Relaxed structures: NbW3O8

A uniaxial stress strained NbW3O8 along [001]. Positive strain is tensile. Indices refer to the conventional cell of the ordered crystal (Cmmm). On the tetragonal axes of the simpler crystal in which W and Nb aren't told apart, [001] is of the type <001>. The atoms and the rest of the lattice relaxed, so that the only stress is the imposed one.

NbW3O8 (Cmmm), +1.5% uniaxial strain along [001], relaxed in PBEsol (VASP) (doubtful: the cells may differ in a second way, such as a distortion that only some of them made, so their differences needn't come from the stated change):
{"group": "Cmmm", "cell": {"a": 6.943, "b": 6.977, "c": 5.593}, "sites": [["Nb", "2d", 0, 0, 0.5], ["O", "4i", 0, 0.292, 0], ["O", "4j", 0, 0.281, 0.5], ["O", "8o", 0.2168, 0, 0.2445], ["W", "2a", 0, 0, 0], ["W", "4l", 0, 0.5, 0.2695]]}

NbW3O8 (Cmmm), +3% uniaxial strain along [001], relaxed in PBEsol (VASP) (doubtful: the cells may differ in a second way, such as a distortion that only some of them made, so their differences needn't come from the stated change):
{"group": "Cmmm", "cell": {"a": 6.908, "b": 6.953, "c": 5.675}, "sites": [["Nb", "2d", 0, 0, 0.5], ["O", "4i", 0, 0.2941, 0], ["O", "4j", 0, 0.2814, 0.5], ["O", "8o", 0.2155, 0, 0.2437], ["W", "2a", 0, 0, 0], ["W", "4l", 0, 0.5, 0.271]]}

NbW3O8 (Cmmm), +4.5% uniaxial strain along [001], relaxed in PBEsol (VASP) (doubtful: the cells may differ in a second way, such as a distortion that only some of them made, so their differences needn't come from the stated change):
{"group": "Cmmm", "cell": {"a": 6.869, "b": 6.928, "c": 5.758}, "sites": [["Nb", "2d", 0, 0, 0.5], ["O", "4i", 0, 0.2961, 0], ["O", "4j", 0, 0.2818, 0.5], ["O", "8o", 0.214, 0, 0.2425], ["W", "2a", 0, 0, 0], ["W", "4l", 0, 0.5, 0.2723]]}

NbW3O8 (Cmmm), +4.5% uniaxial strain along [001], other dimensions held, relaxed in PBEsol (VASP) (doubtful: the cells may differ in a second way, such as a distortion that only some of them made, so their differences needn't come from the stated change):
{"group": "Cmmm", "cell": {"a": 6.989, "b": 6.998, "c": 5.758}, "sites": [["Nb", "2d", 0, 0, 0.5], ["O", "4i", 0, 0.2956, 0], ["O", "4j", 0, 0.2819, 0.5], ["O", "8o", 0.2147, 0, 0.2442], ["W", "2a", 0, 0, 0], ["W", "4l", 0, 0.5, 0.2723]]}
